Tetragonal NiAu2Zn from first principles

The starting structure is a calculated one from the Alexandria database (agm003171266).

How was it computed?
r2SCAN: meta-GGA DFT (our DFT code), gave the structure
HSE06: hybrid DFT (our DFT code), relaxed for itself

Computing times, on virtual CPUs of a shared AMD EPYC server
Method | k-points | One run
r2SCAN (our DFT code) | 12×12×12 | 62 s on 1 CPU
r2SCAN+rVV10 (VASP) | 12×12×12 | not given
HSE06 (our DFT code) | 10×10×10 | 55 s on 6 CPUs
HSEsol (our DFT code) | 10×10×10 | 51 s on 6 CPUs
PBEsol+DMFT (w2dynamics) | 16×16×16 | not given
One run is the wall time to compute the 4-atom cell from scratch, at fixed geometry with those k-points, plus any analysis of its bands, orbitals and charges, which differs between methods. DMFT's k-points and times are for primitive cells, which can have fewer atoms, and one run covers its bands and all the iterations of its loop.

The properties listed below are for a state with no moment on Ni. The plasma energy is the unscreened one, from the bands' slopes on the Fermi surface, which was sampled on a fine grid of its own, and not on the k-mesh. It is not the plasmon's energy, which is shifted by transitions between bands. Among metals that have been measured, Drude fits to optical data mostly come within 10% of such values for simple and noble metals. They are up to about 40% lower for transition metals and their compounds, and lower still for strongly correlated ones. The mean over directions is a root mean square. Spin-orbit coupling can matter with Au: in tests on metals with 5d elements, it lowered the plasma energy by 5% typically and 17% at most. The resistivity is only the part that phonons cause in a perfect, ordered crystal, by the Boltzmann equation with harmonic phonons and no thermal expansion. In tests, half of 74 compounds measured 1.1 to 2 times r2SCAN's value, or 1.2 to 2.1 times PBEsol's, in part from their defects. A quarter measured more, carbides often several times as much, and a few about a third less than was computed. Spin-orbit coupling is left out, and can matter with Au: in tests with Ta, W, Re, Ir and Pt, leaving it out put the resistivity 4 to 36% low. The mean over directions is the inverse of the mean conductivity, and is near a polycrystal's value. HSE06 tends to make a metal's bands too wide and its moments too large, so a GGA is often nearer to measurement.

Where are the atoms?
The crystal is tetragonal, I-4m2 (No. 119), with a = 3.869 Å, c = 7.878 Å. Its sites are Ni 2a (0, 0, 0); Zn 2c (0, 1/2, 1/4); Au 2b (0, 0, 1/2), 2d (1/2, 0, 1/4).

What is known of its stability?
At 0 K, r2SCAN finds no imaginary vibration in a supercell of 500 atoms, though the machine-learned potential MACE-MPA-0 finds almost no stiffness against one strain.

What does the calculation predict?
Property | Method and value
Formation energy (eV/atom) | r2SCAN gives −0.086, HSE06 gives −0.097
Volume per atom (Å³) | r2SCAN gives 14.74, HSE06 gives 14.88
Resistivity from phonons at 300 K (mean over directions), in μΩ cm | r2SCAN gives 5.98
Drude plasma energy (mean over directions), in eV | r2SCAN gives 6.14

It has no band gap in r2SCAN. It has none in HSE06 or HSEsol either. Dynamical mean-field theory (PBEsol+DMFT in w2dynamics; U = 8.5 eV and J = 0.93 eV on Ni d) describes the paramagnet at 600 K. Such results depend on U and J. The paramagnet is a Fermi liquid. It has a mass enhancement of 1.5 and no large unscreened d moment.